Relaxed structures: In3PAsBi

Biaxial strain was applied to In3PAsBi in the (001) plane. Positive strain is tensile. Indices refer to the conventional cell of the ordered crystal (Pm). The atoms and the rest of the lattice relaxed, so that the only stress is the imposed one.

In3PAsBi (Pm), -1.6% biaxial strain in the (001) plane, relaxed in PBE (VASP):
{"group": "Pm", "cell": {"a": 7.652, "b": 4.383, "c": 11.105, "beta": 90.39}, "sites": [["As", "1a", 0.6795, 0, 0.9032], ["As", "1a", 0.994, 0, 0.2654], ["Bi", "1b", 0.1597, 0.5, 0.9101], ["Bi", "1b", 0.5002, 0.5, 0.2424], ["In", "1a", 0.3187, 0, 0.351], ["In", "1a", 0.6724, 0, 0.6571], ["In", "1a", 0.9854, 0, 0.023], ["In", "1b", 0.1646, 0.5, 0.6476], ["In", "1b", 0.5179, 0.5, 0.9801], ["In", "1b", 0.8382, 0.5, 0.3517], ["P", "1a", 0.3361, 0, 0.5846], ["P", "1b", 0.8334, 0.5, 0.5838]]}

In3PAsBi (Pm), -0.8% biaxial strain in the (001) plane, relaxed in PBE (VASP):
{"group": "Pm", "cell": {"a": 7.714, "b": 4.419, "c": 11.051, "beta": 90.35}, "sites": [["As", "1a", 0.6778, 0, 0.9035], ["As", "1a", 0.9935, 0, 0.2648], ["Bi", "1b", 0.1613, 0.5, 0.9114], ["Bi", "1b", 0.5011, 0.5, 0.2444], ["In", "1a", 0.3173, 0, 0.3497], ["In", "1a", 0.6719, 0, 0.656], ["In", "1a", 0.9844, 0, 0.0207], ["In", "1b", 0.165, 0.5, 0.6477], ["In", "1b", 0.5186, 0.5, 0.981], ["In", "1b", 0.8397, 0.5, 0.3515], ["P", "1a", 0.3355, 0, 0.5846], ["P", "1b", 0.834, 0.5, 0.5848]]}

In3PAsBi (Pm), +0.8% biaxial strain in the (001) plane, relaxed in PBE (VASP):
{"group": "Pm", "cell": {"a": 7.839, "b": 4.49, "c": 10.948, "beta": 90.32}, "sites": [["As", "1a", 0.6751, 0, 0.9043], ["As", "1a", 0.9935, 0, 0.2642], ["Bi", "1b", 0.163, 0.5, 0.9137], ["Bi", "1b", 0.5028, 0.5, 0.2476], ["In", "1a", 0.316, 0, 0.3475], ["In", "1a", 0.6711, 0, 0.6543], ["In", "1a", 0.9827, 0, 0.0171], ["In", "1b", 0.1653, 0.5, 0.6475], ["In", "1b", 0.5191, 0.5, 0.9818], ["In", "1b", 0.8424, 0.5, 0.3507], ["P", "1a", 0.3344, 0, 0.5849], ["P", "1b", 0.8346, 0.5, 0.5863]]}

In3PAsBi (Pm), +1.6% biaxial strain in the (001) plane, relaxed in PBE (VASP):
{"group": "Pm", "cell": {"a": 7.901, "b": 4.526, "c": 10.896, "beta": 90.31}, "sites": [["As", "1a", 0.6742, 0, 0.9048], ["As", "1a", 0.9933, 0, 0.2639], ["Bi", "1b", 0.1642, 0.5, 0.9149], ["Bi", "1b", 0.503, 0.5, 0.2492], ["In", "1a", 0.315, 0, 0.3465], ["In", "1a", 0.6708, 0, 0.6536], ["In", "1a", 0.9824, 0, 0.0153], ["In", "1b", 0.1653, 0.5, 0.6474], ["In", "1b", 0.5197, 0.5, 0.9822], ["In", "1b", 0.8432, 0.5, 0.3501], ["P", "1a", 0.3339, 0, 0.5851], ["P", "1b", 0.8348, 0.5, 0.587]]}

In3PAsBi (Pm), +1.6% biaxial strain in the (001) plane, other dimensions held, relaxed in PBE (VASP):
{"group": "Pm", "cell": {"a": 7.901, "b": 4.526, "c": 10.999, "beta": 90.34}, "sites": [["As", "1a", 0.6747, 0, 0.9047], ["As", "1a", 0.9934, 0, 0.2637], ["Bi", "1b", 0.1638, 0.5, 0.9141], ["Bi", "1b", 0.5028, 0.5, 0.2486], ["In", "1a", 0.3153, 0, 0.3472], ["In", "1a", 0.6711, 0, 0.6544], ["In", "1a", 0.983, 0, 0.0161], ["In", "1b", 0.1652, 0.5, 0.6476], ["In", "1b", 0.5194, 0.5, 0.9826], ["In", "1b", 0.8428, 0.5, 0.3504], ["P", "1a", 0.3339, 0, 0.5846], ["P", "1b", 0.8347, 0.5, 0.5861]]}
